Relaxed structures: WMoS4

One point defect at a time was put into WMoS4: S vacancy (next to 1 Mo and 2 W); W vacancy; Cu interstitial. The perfect cell has 24 atoms. Its lattice was held, and the atoms relaxed.

WMoS4 (Pmma), relaxed in r2SCAN+D3(BJ) (VASP):
{"group": "Pmma", "cell": {"a": 12.362, "b": 3.17, "c": 5.492}, "sites": [["Mo", "2f", 0.25, 0.5, 0.1678], ["S", "4i", 0.124, 0, 0.3339], ["S", "4j", 0.1241, 0.5, 0.833], ["W", "2e", 0.25, 0, 0.6657]]}

A neutral S vacancy (next to 1 Mo and 2 W) in WMoS4 (Pmma), 24-atom cell, relaxed in r2SCAN+D3(BJ) (VASP):
23
Lattice="0 6.34 0 0 -3.17 -5.4915 -12.3616 0 0" pbc="T T T"
Mo -9.265 -1.585 -4.571
S -1.541 -1.585 -4.575
Mo -9.262 1.585 -4.571
S -4.641 1.585 -4.579
S -1.55 1.585 -4.541
S -10.821 0.001 -3.658
S -7.704 -0.002 -3.661
W -3.092 -0.036 -3.668
S -10.821 3.169 -3.658
S -7.704 3.172 -3.661
W -3.092 3.206 -3.668
W -9.261 0 -1.838
S -4.653 -0.017 -1.836
S -1.554 0.031 -1.845
S -1.554 3.139 -1.845
W -9.261 3.17 -1.838
S -4.653 3.187 -1.836
S -10.818 1.585 -0.919
S -7.706 1.585 -0.915
Mo -3.106 1.585 -0.88
S -10.817 4.755 -0.919
S -7.706 4.755 -0.918
Mo -3.097 4.755 -0.923

A neutral S vacancy (next to 1 Mo and 2 W) in WMoS4 (Pmma), 24-atom cell, relaxed in rev-vdW-DF2 (VASP):
23
Lattice="0 6.3393 0 0 -3.1696 -5.4904 -12.3672 0 0" pbc="T T T"
Mo -9.269 -1.585 -4.571
S -1.522 -1.585 -4.576
Mo -9.265 1.585 -4.571
S -4.66 1.585 -4.58
S -1.539 1.585 -4.542
S -10.84 0.001 -3.659
S -7.693 -0.003 -3.662
W -3.096 -0.038 -3.67
S -10.84 3.169 -3.659
S -7.693 3.172 -3.662
W -3.096 3.207 -3.67
W -9.265 0 -1.836
S -4.669 -0.016 -1.833
S -1.543 0.031 -1.844
S -1.543 3.139 -1.844
W -9.265 3.169 -1.836
S -4.669 3.185 -1.833
S -10.838 1.585 -0.917
S -7.693 1.585 -0.913
Mo -3.109 1.585 -0.877
S -10.837 4.754 -0.917
S -7.694 4.754 -0.916
Mo -3.1 4.754 -0.922

A neutral W vacancy in WMoS4 (Pmma), 24-atom cell, spin-polarized, relaxed in r2SCAN+D3(BJ) (VASP):
{"group": "Amm2", "cell": {"a": 12.362, "b": 6.34, "c": 10.983}, "sites": [["Mo", "4d", 0, 0.2435, 0.5822], ["Mo", "4e", 0.5, 0.25, 0.9163], ["S", "4c", 0.1233, 0, 0.1677], ["S", "4c", 0.1248, 0, 0.6632], ["S", "4c", 0.3739, 0, 0.3333], ["S", "4c", 0.374, 0, 0.8332], ["S", "8f", 0.1242, 0.2482, 0.4169], ["S", "8f", 0.3741, 0.25, 0.0837], ["W", "2a", 0, 0, 0.3387], ["W", "2b", 0.5, 0, 0.1674], ["W", "2b", 0.5, 0, 0.6673]]}

A neutral W vacancy in WMoS4 (Pmma), 24-atom cell, spin-polarized, relaxed in rev-vdW-DF2 (VASP) (doubtful):
{"group": "Amm2", "cell": {"a": 12.367, "b": 6.339, "c": 10.981}, "sites": [["Mo", "4d", 0, 0.2441, 0.5825], ["Mo", "4e", 0.5, 0.25, 0.4162], ["S", "4c", 0.125, 0, 0.1671], ["S", "4c", 0.1257, 0, 0.6652], ["S", "4c", 0.3727, 0, 0.3332], ["S", "4c", 0.3728, 0, 0.8332], ["S", "8f", 0.1252, 0.249, 0.4168], ["S", "8f", 0.3728, 0.25, 0.5834], ["W", "2a", 0, 0, 0.3374], ["W", "2b", 0.5, 0, 0.1671], ["W", "2b", 0.5, 0, 0.6671]]}

A neutral Cu interstitial in WMoS4 (Pmma), 24-atom cell, relaxed in r2SCAN+D3(BJ) (VASP):
25
Lattice="0 6.34 0 0 -3.17 -5.4915 -12.3616 0 0" pbc="T T T"
Mo -9.24 -1.561 -4.614
S -4.8 -1.577 -4.59
S -1.687 -1.518 -4.627
Mo -9.24 1.594 -4.614
S -4.8 1.611 -4.59
S -1.687 1.552 -4.627
S -10.816 0.017 -3.693
S -7.686 0.017 -3.689
W -3.258 0.017 -3.651
S -10.747 3.187 -3.693
S -7.685 3.187 -3.689
W -3.249 3.187 -3.676
Cu -0.501 3.187 -3.657
W -9.253 0.017 -1.87
S -4.849 0.017 -1.865
S -1.653 0.017 -1.868
W -9.237 3.187 -1.851
S -4.8 3.187 -1.856
S -1.685 3.187 -1.78
S -10.812 1.603 -0.953
S -7.686 1.595 -0.953
Mo -3.258 1.552 -0.957
S -10.812 4.77 -0.953
S -7.686 4.778 -0.953
Mo -3.258 4.821 -0.957

A neutral Cu interstitial in WMoS4 (Pmma), 24-atom cell, relaxed in rev-vdW-DF2 (VASP):
25
Lattice="0 6.3393 0 0 -3.1696 -5.4904 -12.3672 0 0" pbc="T T T"
Mo -9.225 -1.555 -4.612
S -4.838 -1.578 -4.59
S -1.69 -1.51 -4.633
S -1.69 1.544 -4.633
Mo -9.225 1.589 -4.612
S -4.838 1.612 -4.59
S -10.824 0.017 -3.693
S -7.655 0.017 -3.686
W -3.28 0.017 -3.656
S -10.731 3.186 -3.694
S -7.657 3.186 -3.689
W -3.264 3.186 -3.676
Cu -0.491 3.186 -3.664
W -9.243 0.017 -1.869
S -4.874 0.017 -1.856
S -1.67 0.017 -1.859
S -4.844 3.186 -1.865
W -9.223 3.186 -1.847
S -1.682 3.186 -1.779
S -7.657 1.594 -0.951
Mo -3.281 1.578 -0.955
S -7.657 4.779 -0.951
Mo -3.281 4.794 -0.955
S -10.817 1.604 -0.948
S -10.817 4.768 -0.948
